Relaxed structures: Ge2In2Te5

In Ge2In2Te5, every Te atom was replaced by S or Se. Each began in the structure of Ge2In2Te5, and the atoms and the lattice relaxed within its symmetry.

Ge2In2Te5 (P-3m1), relaxed in r2SCAN+rVV10 (our DFT code):
{"group": "P-3m1", "cell": {"a": 4.189, "c": 17.338}, "sites": [["Ge", "2c", 0, 0, 0.3295], ["In", "2d", "1/3", "2/3", 0.1107], ["Te", "1a", 0, 0, 0], ["Te", "2d", "1/3", "2/3", 0.4109], ["Te", "2d", "1/3", "2/3", 0.7974]]}

Ge2In2Te5 (P-3m1), relaxed in rVV10 (our DFT code):
{"group": "P-3m1", "cell": {"a": 4.292, "c": 17.493}, "sites": [["Ge", "2c", 0, 0, 0.3344], ["In", "2d", "1/3", "2/3", 0.112], ["Te", "1a", 0, 0, 0], ["Te", "2d", "1/3", "2/3", 0.4166], ["Te", "2d", "1/3", "2/3", 0.7949]]}

Ge2In2Te5 (P-3m1), relaxed in LDA (GPAW):
{"group": "P-3m1", "cell": {"a": 4.134, "c": 16.546}, "sites": [["Ge", "2c", 0, 0, 0.3322], ["In", "2d", "1/3", "2/3", 0.1129], ["Te", "1a", 0, 0, 0], ["Te", "2d", "1/3", "2/3", 0.418], ["Te", "2d", "1/3", "2/3", 0.7896]]}

Ge2In2S5 (P-3m1), relaxed in rVV10 (our DFT code):
{"group": "P-3m1", "cell": {"a": 3.822, "c": 16.191}, "sites": [["Ge", "2c", 0, 0, 0.3408], ["In", "2d", "1/3", "2/3", 0.1098], ["S", "1a", 0, 0, 0], ["S", "2d", "1/3", "2/3", 0.4163], ["S", "2d", "1/3", "2/3", 0.8074]]}

Ge2In2S5 (P-3m1), relaxed in LDA (CP2K):
{"group": "P-3m1", "cell": {"a": 3.713, "c": 15.228}, "sites": [["Ge", "2c", 0, 0, 0.3391], ["In", "2d", "1/3", "2/3", 0.1125], ["S", "1a", 0, 0, 0], ["S", "2d", "1/3", "2/3", 0.4177], ["S", "2d", "1/3", "2/3", 0.7992]]}
